Relaxed structures: Ta2NbGe6

In Ta2NbGe6, every Ta atom was replaced by Ti, Zr or Mo. Each began in the structure of Ta2NbGe6, and the atoms and the lattice relaxed within its symmetry.

Ti2NbGe6 (C222), relaxed in LDA (SIESTA):
{"group": "C222", "cell": {"a": 4.88, "b": 8.442, "c": 6.72}, "sites": [["Ge", "4h", 0, 0.167, 0.5], ["Ge", "8l", 0.2457, 0.0838, 0.1644], ["Nb", "2c", 0, 0.5, 0.5], ["Ti", "4k", 0.25, 0.25, 0.8327]]}

Zr2NbGe6 (C222), relaxed in LDA (SIESTA):
{"group": "C222", "cell": {"a": 5.017, "b": 8.733, "c": 6.903}, "sites": [["Ge", "4h", 0, 0.1663, 0.5], ["Ge", "8l", 0.2455, 0.0808, 0.1714], ["Nb", "2c", 0, 0.5, 0.5], ["Zr", "4k", 0.25, 0.25, 0.8343]]}

Mo2NbGe6 (C222), relaxed in LDA (SIESTA):
{"group": "C222", "cell": {"a": 4.846, "b": 8.347, "c": 6.694}, "sites": [["Ge", "4h", 0, 0.166, 0.5], ["Ge", "8l", 0.2478, 0.0834, 0.1651], ["Mo", "4k", 0.25, 0.25, 0.8344], ["Nb", "2c", 0, 0.5, 0.5]]}

Zr2NbGe6 (C222), held on the lattice of Ta2NbGe6, relaxed in PBE (Quantum ESPRESSO):
{"group": "C222", "cell": {"a": 5.0, "b": 8.659, "c": 6.813}, "sites": [["Ge", "4h", 0, 0.1654, 0.5], ["Ge", "8l", 0.2449, 0.0806, 0.1711], ["Nb", "2c", 0, 0.5, 0.5], ["Zr", "4k", 0.25, 0.25, 0.8342]]}

Zr2NbGe6 (C222), held on the lattice of Ta2NbGe6, relaxed in LDA (SIESTA):
{"group": "C222", "cell": {"a": 4.913, "b": 8.51, "c": 6.72}, "sites": [["Ge", "4h", 0, 0.1655, 0.5], ["Ge", "8l", 0.245, 0.0808, 0.1707], ["Nb", "2c", 0, 0.5, 0.5], ["Zr", "4k", 0.25, 0.25, 0.8341]]}
